Relaxed structures: AgCu2Al2

Films of AgCu2Al2 with (100) faces were cut to different thicknesses. Each has the bulk's composition, and bare surfaces. Indices refer to the conventional cell of the ordered crystal (P4/mbm). The in-plane lattice was held at the bulk's, and all atoms relaxed.

AgCu2Al2 (P4/mbm), relaxed in PBEsol:
{"group": "P4/mbm", "cell": {"a": 7.083, "c": 2.787}, "sites": [["Ag", "2a", 0, 0, 0], ["Al", "4h", 0.1721, 0.3279, 0.5], ["Cu", "4g", 0.1241, 0.6241, 0]]}

The (100) surface of AgCu2Al2 (P4/mbm), 3.6 Å film, relaxed in r2SCAN:
5
Lattice="7.1461 0 0 0 2.7703 0 0 0 15.4746" pbc="T T F"
Cu 6.566 0 6.506
Al 1.413 1.385 7.039
Ag 3.573 0 7.737
Al 5.733 1.385 8.436
Cu 0.58 0 8.969

The (100) surface of AgCu2Al2 (P4/mbm), 3.6 Å film, relaxed in PBEsol:
5
Lattice="7.0828 0 0 0 2.7871 0 0 0 15.4746" pbc="T T F"
Cu 6.497 0 6.526
Al 1.414 1.394 7.029
Ag 3.541 0 7.737
Al 5.668 1.394 8.446
Cu 0.586 0 8.949

The (100) surface of AgCu2Al2 (P4/mbm), 7.1 Å film, relaxed in r2SCAN:
10
Lattice="7.1461 0 0 0 2.7703 0 0 0 19.0428" pbc="T T F"
Cu 6.249 0 6.513
Al 1.172 1.385 6.739
Ag 3.54 0 7.5
Al 5.933 1.385 8.552
Cu 0.971 0 8.908
Cu 4.544 0 10.135
Al 2.36 1.385 10.49
Ag 7.113 0 11.543
Al 4.745 1.385 12.304
Cu 2.676 0 12.53

The (100) surface of AgCu2Al2 (P4/mbm), 7.1 Å film, relaxed in PBEsol:
10
Lattice="7.0828 0 0 0 2.7871 0 0 0 19.0428" pbc="T T F"
Cu 6.221 0 6.601
Al 1.212 1.394 6.714
Ag 3.499 0 7.6
Al 5.846 1.394 8.618
Cu 0.929 0 8.857
Cu 4.471 0 10.186
Al 2.305 1.394 10.424
Ag 7.04 0 11.443
Al 4.754 1.394 12.328
Cu 2.679 0 12.442

The (100) surface of AgCu2Al2 (P4/mbm), 10.7 Å film, relaxed in r2SCAN:
15
Lattice="7.1461 0 0 0 2.7703 0 0 0 22.6109" pbc="T T F"
Cu 5.984 0 6.629
Al 0.916 1.385 6.64
Ag 3.302 0 7.635
Al 5.677 1.385 8.656
Cu 0.729 0 8.768
Al 2.315 1.385 10.133
Cu 4.442 0 10.348
Ag 0 0 11.305
Cu 2.704 0 12.263
Al 4.831 1.385 12.478
Cu 6.417 0 13.842
Al 1.469 1.385 13.954
Ag 3.844 0 14.976
Cu 1.162 0 15.982
Al 6.23 1.385 15.971

The (100) surface of AgCu2Al2 (P4/mbm), 10.7 Å film, relaxed in PBEsol:
15
Lattice="7.0828 0 0 0 2.7871 0 0 0 22.6109" pbc="T T F"
Cu 6.123 0 6.722
Al 1.127 1.394 6.683
Ag 3.406 0 7.626
Al 5.65 1.394 8.718
Cu 0.743 0 8.787
Al 2.369 1.394 10.047
Cu 4.462 0 10.425
Ag 0 0 11.305
Cu 2.621 0 12.186
Al 4.713 1.394 12.564
Cu 6.34 0 13.824
Al 1.432 1.394 13.893
Ag 3.676 0 14.985
Cu 0.96 0 15.889
Al 5.956 1.394 15.928
